Relaxed structures: TiAl2

Films of TiAl2 were cut with (001), (010) or (100) faces. Each has the bulk's composition, and bare surfaces. Indices refer to the conventional cell of the ordered crystal (Pmmn). On the tetragonal axes of the simpler crystal in which Al and Ti aren't told apart, (001) is of the type {100}, (010) is of the type {001} and (100) is of the type {100}. The in-plane lattice was held at the bulk's, and all atoms relaxed.

TiAl2 (Pmmn), relaxed in r2SCAN (VASP):
{"group": "Pmmn", "origin": 2, "cell": {"a": 3.084, "b": 3.767, "c": 8.454}, "sites": [["Al", "2a", 0.25, 0.25, 0.415], ["Al", "2a", 0.25, 0.25, 0.7496], ["Ti", "2a", 0.25, 0.25, 0.0841]]}

TiAl2 (Pmmn), relaxed in PBEsol (VASP):
{"group": "Pmmn", "origin": 2, "cell": {"a": 3.085, "b": 3.748, "c": 8.436}, "sites": [["Al", "2a", 0.25, 0.25, 0.4138], ["Al", "2a", 0.25, 0.25, 0.7519], ["Ti", "2a", 0.25, 0.25, 0.0831]]}

The (001) surface of TiAl2 (Pmmn), 8.4 Å film, relaxed in r2SCAN (VASP):
6
Lattice="3.0841 0 0 0 3.7668 0 0 0 19.9819" pbc="T T F"
Al 0 0 6.409
Al 1.542 1.883 7.837
Ti 0 0 9.281
Ti 1.542 1.883 10.701
Al 0 0 12.145
Al 1.542 1.883 13.573

The (001) surface of TiAl2 (Pmmn), 8.4 Å film, relaxed in PBEsol (VASP):
6
Lattice="3.0856 0 0 0 3.7479 0 0 0 19.9819" pbc="T T F"
Al 0 0 6.417
Al 1.543 1.874 7.87
Ti 0 0 9.291
Ti 1.543 1.874 10.691
Al 0 0 12.112
Al 1.543 1.874 13.564

The (010) surface of TiAl2 (Pmmn), 9.4 Å film, relaxed in r2SCAN (VASP):
15
Lattice="8.4537 0 0 0 3.0841 0 0 0 20.4923" pbc="T T F"
Al 3.504 0 6.441
Ti 0.713 0 6.533
Al 6.254 0 6.559
Al 2.134 1.542 8.349
Ti 7.782 1.542 8.341
Al 4.933 1.542 8.417
Ti 0.747 0 10.246
Al 3.518 0 10.246
Al 6.376 0 10.246
Al 2.134 1.542 12.143
Al 4.933 1.542 12.076
Ti 7.782 1.542 12.151
Al 6.254 0 13.933
Ti 0.713 0 13.96
Al 3.504 0 14.052

The (010) surface of TiAl2 (Pmmn), 9.4 Å film, relaxed in PBEsol (VASP):
15
Lattice="8.4362 0 0 0 3.0856 0 0 0 20.4923" pbc="T T F"
Al 3.489 0 6.444
Ti 0.698 0 6.569
Al 6.261 0 6.57
Al 2.113 1.543 8.361
Al 4.929 1.543 8.424
Ti 7.774 1.543 8.354
Ti 0.737 0 10.246
Al 3.502 0 10.246
Al 6.386 0 10.246
Al 2.113 1.543 12.131
Al 4.929 1.543 12.068
Ti 7.774 1.543 12.138
Ti 0.698 0 13.923
Al 6.261 0 13.922
Al 3.489 0 14.048

The (100) surface of TiAl2 (Pmmn), 7.7 Å film, relaxed in r2SCAN (VASP):
15
Lattice="3.7668 0 0 0 8.4537 0 0 0 19.1703" pbc="T T F"
Ti 0 0.697 6.589
Al 0 3.493 6.606
Al 0 6.249 6.696
Al 1.883 2.115 8.032
Al 1.883 4.943 8.14
Ti 1.883 7.781 8.087
Ti 0 0.78 9.585
Al 0 3.537 9.585
Al 0 6.405 9.585
Al 1.883 4.943 11.03
Al 1.883 2.115 11.138
Ti 1.883 7.781 11.084
Al 0 6.249 12.475
Ti 0 0.697 12.581
Al 0 3.493 12.564

The (100) surface of TiAl2 (Pmmn), 7.7 Å film, relaxed in PBEsol (VASP):
15
Lattice="3.7479 0 0 0 8.4362 0 0 0 19.1703" pbc="T T F"
Ti 0 0.675 6.628
Al 0 3.478 6.567
Al 0 6.257 6.674
Al 1.874 2.107 8.035
Al 1.874 4.936 8.119
Ti 1.874 7.774 8.102
Ti 0 0.775 9.585
Al 0 3.523 9.585
Al 0 6.398 9.585
Al 1.874 2.107 11.135
Al 1.874 4.936 11.051
Ti 1.874 7.774 11.069
Ti 0 0.675 12.543
Al 0 6.257 12.496
Al 0 3.478 12.604
